Relaxed structures: InGa3P2As2

In InGa3P2As2, every As atom was replaced by Sb or Bi. Each began in the structure of InGa3P2As2, and the atoms and the lattice relaxed within its symmetry.

InGa3P2As2 (P-4m2), relaxed in LDA (GPAW):
{"group": "P-4m2", "cell": {"a": 3.97, "c": 11.31}, "sites": [["As", "2g", 0, 0.5, 0.6431], ["Ga", "1b", 0.5, 0.5, 0], ["Ga", "2e", 0, 0, 0.2331], ["In", "1c", 0.5, 0.5, 0.5], ["P", "2g", 0, 0.5, 0.1165]]}

InGa3P2Sb2 (P-4m2), relaxed in PBEsol (VASP):
{"group": "P-4m2", "cell": {"a": 4.142, "c": 11.827}, "sites": [["Ga", "1b", 0.5, 0.5, 0], ["Ga", "2e", 0, 0, 0.2143], ["In", "1c", 0.5, 0.5, 0.5], ["P", "2g", 0, 0.5, 0.1067], ["Sb", "2g", 0, 0.5, 0.6524]]}

InGa3P2Sb2 (P-4m2), relaxed in LDA (GPAW):
{"group": "P-4m2", "cell": {"a": 4.117, "c": 11.72}, "sites": [["Ga", "1b", 0.5, 0.5, 0], ["Ga", "2e", 0, 0, 0.2166], ["In", "1c", 0.5, 0.5, 0.5], ["P", "2g", 0, 0.5, 0.1078], ["Sb", "2g", 0, 0.5, 0.651]]}

InGa3P2Bi2 (P-4m2), relaxed in PBEsol (VASP):
{"group": "P-4m2", "cell": {"a": 4.184, "c": 12.192}, "sites": [["Bi", "2g", 0, 0.5, 0.6566], ["Ga", "1b", 0.5, 0.5, 0], ["Ga", "2e", 0, 0, 0.2052], ["In", "1c", 0.5, 0.5, 0.5], ["P", "2g", 0, 0.5, 0.1023]]}

InGa3P2Bi2 (P-4m2), relaxed in LDA (GPAW):
{"group": "P-4m2", "cell": {"a": 4.162, "c": 12.039}, "sites": [["Bi", "2g", 0, 0.5, 0.6551], ["Ga", "1b", 0.5, 0.5, 0], ["Ga", "2e", 0, 0, 0.2079], ["In", "1c", 0.5, 0.5, 0.5], ["P", "2g", 0, 0.5, 0.1036]]}

InGa3P2Sb2 (P-4m2), held on the lattice of InGa3P2As2, relaxed in r2SCAN (VASP):
{"group": "P-4m2", "cell": {"a": 3.995, "c": 11.402}, "sites": [["Ga", "1b", 0.5, 0.5, 0], ["Ga", "2e", 0, 0, 0.2128], ["In", "1c", 0.5, 0.5, 0.5], ["P", "2g", 0, 0.5, 0.1061], ["Sb", "2g", 0, 0.5, 0.6536]]}

InGa3P2Sb2 (P-4m2), held on the lattice of InGa3P2As2, relaxed in PBEsol (VASP):
{"group": "P-4m2", "cell": {"a": 3.988, "c": 11.368}, "sites": [["Ga", "1b", 0.5, 0.5, 0], ["Ga", "2e", 0, 0, 0.212], ["In", "1c", 0.5, 0.5, 0.5], ["P", "2g", 0, 0.5, 0.1058], ["Sb", "2g", 0, 0.5, 0.6538]]}

InGa3P2Sb2 (P-4m2), held on the lattice of InGa3P2As2, relaxed in LDA (GPAW):
{"group": "P-4m2", "cell": {"a": 3.972, "c": 11.3}, "sites": [["Ga", "1b", 0.5, 0.5, 0], ["Ga", "2e", 0, 0, 0.215], ["In", "1c", 0.5, 0.5, 0.5], ["P", "2g", 0, 0.5, 0.1072], ["Sb", "2g", 0, 0.5, 0.6519]]}
